Crystal record: RuPt4Zn (P4/mmm)

RuPt4Zn was modelled from FePt4Zn (P4/mmm) by replacing Fe by Ru.

We optimised the atoms and lattice with plane-wave PBEsol in our DFT code, keeping the symmetry. For comparison we relaxed it with the hybrid HSE06 (our DFT code), the machine-learned potential PET-OMat-S and SOGGA11 (VASP).

Computing times, on virtual CPUs of a shared AMD EPYC server
Method | k-points | One run
PBEsol (our DFT code) | 15×15×4 | 49 s on 1 CPU
SOGGA11 (VASP) | 15×15×4 | not given
r2SCAN (GPAW) | 15×15×4 | not given
HSE06 (our DFT code) | 12×12×3 | 34 s on 6 CPUs
PET-OMat-S | n/a | under 1 s on 1 CPU
PBEsol+DMFT (w2dynamics) | 18×18×4 | not given
One run is the wall time to compute the 6-atom cell from scratch, at fixed geometry with those k-points, plus any analysis of its bands, orbitals and charges, which differs between methods. DMFT's k-points and times are for primitive cells, which can have fewer atoms, and one run covers its bands and all the iterations of its loop.

HSE06 tends to make a metal's bands too wide and its moments too large, so a GGA is often nearer to measurement. SOGGA11 is a GGA of the Minnesota family, which keeps the gradient expansion to second order and was otherwise fitted to molecules. The density of states is a broadened average over interpolated bands, and can be 20% or more from the value at the Fermi level itself.

Property | PBEsol | HSE06 | PET-OMat-S | SOGGA11
Formation energy (eV/atom) | −0.198 | −0.262 | −0.204 | −0.187
Volume per atom (Å³) | 14.37 | 14.51 | 14.93 | 14.72
Bulk modulus (GPa) | 265 | 253 | 224 | n/a
Density of states at E_F (states/eV per atom) | 0.83 | 0.55 | n/a | 0.86
Shear modulus (GPa) | 106 | 106 | 88 | n/a
Debye temperature from elasticity (K) | 331 | 332 | 303 | n/a
Highest phonon at Γ (cm⁻¹) | 227 | 227 | 212 | n/a

It has no band gap in PBEsol, and the states at the Fermi level are mainly Pt d and Ru d. It has none in HSE06 either. Dynamical mean-field theory (PBEsol+DMFT in w2dynamics; U = 4.7 eV and J = 0.62 eV on Ru d) describes the paramagnet at 600 K. Such results depend on U and J. The paramagnet is a Fermi liquid. It has a mass enhancement of 1.1 and no large unscreened d moment.

At 0 K, PBEsol finds no imaginary vibration at the zone centre.

The crystal is tetragonal (P4/mmm). Its primitive cell in extended XYZ format, in Å:
6
Lattice="-2.7528 0 0 0 -2.7528 0 0 0 11.3744" pbc="T T T"
Ru 0 0 0
Zn -1.376 -1.376 5.687
Pt 0 0 3.893
Pt 0 0 7.482
Pt -1.376 -1.376 1.843
Pt -1.376 -1.376 9.532